Relaxed structures: Zr3Ti3Hg2

Biaxial strain was applied to Zr3Ti3Hg2 in the (10-10) plane. Positive strain is tensile. Indices refer to the conventional cell of the ordered crystal (R32). On the cubic axes of the simpler crystal in which Ti and Zr aren't told apart, (10-10) is of the type {211}. The atoms and the rest of the lattice relaxed, so that the only stress is the imposed one.

Zr3Ti3Hg2 (R32), relaxed in vdW-DF-C09 (SIESTA):
{"group": "R32", "cell": {"a": 7.514, "c": 9.24}, "sites": [["Hg", "6c", 0, 0, 0.2531], ["Ti", "9e", 0, 0.7537, 0.5], ["Zr", "9d", 0, 0.2534, 0]]}

Zr3Ti3Hg2 (R32), -1% biaxial strain in the (10-10) plane, relaxed in LDA (VASP):
{"group": "C2", "cell": {"a": 7.471, "b": 7.394, "c": 5.29, "beta": 90.92}, "sites": [["Hg", "4c", 0.2466, 0.5006, 0.7457], ["Ti", "2b", 0, 0.746, 0.5], ["Ti", "4c", 0.1227, 0.3774, 0.2535], ["Zr", "2a", 0, 0.7459, 0], ["Zr", "4c", 0.1262, 0.126, 0.7465]]}

Zr3Ti3Hg2 (R32), +1% biaxial strain in the (10-10) plane, relaxed in LDA (VASP):
{"group": "C2", "cell": {"a": 7.5, "b": 7.543, "c": 5.285, "beta": 91.24}, "sites": [["Hg", "4c", 0.2469, 0.5006, 0.2522], ["Ti", "2b", 0, 0.2557, 0.5], ["Ti", "4c", 0.1223, 0.6225, 0.7438], ["Zr", "2a", 0, 0.2523, 0], ["Zr", "4c", 0.1269, 0.8729, 0.2529]]}

Zr3Ti3Hg2 (R32), +2% biaxial strain in the (10-10) plane, relaxed in LDA (VASP):
{"group": "C2", "cell": {"a": 7.518, "b": 7.618, "c": 5.283, "beta": 92.29}, "sites": [["Hg", "4c", 0.2471, 0.5013, 0.2511], ["Ti", "2b", 0, 0.2563, 0.5], ["Ti", "4c", 0.122, 0.6224, 0.7424], ["Zr", "2a", 0, 0.2516, 0], ["Zr", "4c", 0.1273, 0.8724, 0.2526]]}

Zr3Ti3Hg2 (R32), +2% biaxial strain in the (10-10) plane, relaxed in vdW-DF-C09 (SIESTA):
{"group": "C2", "cell": {"a": 7.568, "b": 7.664, "c": 5.318, "beta": 92.33}, "sites": [["Hg", "4c", 0.247, 0.5011, 0.2513], ["Ti", "2b", 0, 0.2549, 0.5], ["Ti", "4c", 0.1226, 0.6231, 0.7436], ["Zr", "2a", 0, 0.2519, 0], ["Zr", "4c", 0.1273, 0.8723, 0.2528]]}

Zr3Ti3Hg2 (R32), +2% biaxial strain in the (10-10) plane, other dimensions held, relaxed in LDA (VASP):
{"group": "C2", "cell": {"a": 7.585, "b": 7.618, "c": 5.322, "beta": 91.24}, "sites": [["Hg", "4c", 0.2472, 0.5007, 0.2517], ["Ti", "2b", 0, 0.256, 0.5], ["Ti", "4c", 0.1219, 0.6223, 0.7436], ["Zr", "2a", 0, 0.2526, 0], ["Zr", "4c", 0.127, 0.8727, 0.2531]]}
